Relaxed structures: Ag2PbGeSe4

A uniaxial stress strained Ag2PbGeSe4 along [110]. Positive strain is tensile. The atoms and the rest of the lattice relaxed, so that the only stress is the imposed one.

Ag2PbGeSe4 (I-4), unstable to distortion according to a learned potential, relaxed in PBE (VASP):
{"group": "I-4", "cell": {"a": 6.138, "c": 12.609}, "sites": [["Ag", "2a", 0, 0, 0], ["Ag", "2c", 0, 0.5, 0.25], ["Ge", "2b", 0, 0, 0.5], ["Pb", "2d", 0, 0.5, 0.75], ["Se", "8g", 0.2076, 0.2512, 0.3917]]}

Ag2PbGeSe4 (I-4), -1% uniaxial strain along [110], relaxed in PBE (VASP):
{"group": "C2", "cell": {"a": 8.594, "b": 12.676, "c": 6.102, "beta": 134.55}, "sites": [["Ag", "2a", 0, 0, 0], ["Ag", "2b", 0, 0.2505, 0.5], ["Ge", "2a", 0, 0.5003, 0], ["Pb", "2b", 0, 0.7508, 0.5], ["Se", "4c", 0.2079, 0.3913, 0.9556], ["Se", "4c", 0.2492, 0.1079, 0.5417]]}

Ag2PbGeSe4 (I-4), +1% uniaxial strain along [110], relaxed in PBE (VASP):
{"group": "C2", "cell": {"a": 8.664, "b": 12.541, "c": 6.15, "beta": 134.54}, "sites": [["Ag", "2a", 0, 0.0002, 0], ["Ag", "2b", 0, 0.7496, 0.5], ["Ge", "2a", 0, 0.4996, 0], ["Pb", "2b", 0, 0.2491, 0.5], ["Se", "4c", 0.2075, 0.6087, 0.9558], ["Se", "4c", 0.2498, 0.892, 0.5425]]}

Ag2PbGeSe4 (I-4), +2% uniaxial strain along [110], relaxed in PBE (VASP):
{"group": "C2", "cell": {"a": 8.648, "b": 12.47, "c": 6.163, "beta": 134.08}, "sites": [["Ag", "2a", 0, 0.0007, 0], ["Ag", "2b", 0, 0.7492, 0.5], ["Ge", "2a", 0, 0.4991, 0], ["Pb", "2b", 0, 0.2482, 0.5], ["Se", "4c", 0.2073, 0.6091, 0.9551], ["Se", "4c", 0.249, 0.3923, 0.4562]]}

Ag2PbGeSe4 (I-4), +2% uniaxial strain along [110], other dimensions held, relaxed in PBE (VASP):
{"group": "C2", "cell": {"a": 8.681, "b": 12.609, "c": 6.2, "beta": 134.43}, "sites": [["Ag", "2a", 0, 0.9992, 0], ["Ag", "2b", 0, 0.7512, 0.5], ["Ge", "2a", 0, 0.5008, 0], ["Pb", "2b", 0, 0.251, 0.5], ["Se", "4c", 0.2067, 0.6078, 0.4556], ["Se", "4c", 0.2493, 0.8911, 0.9569]]}
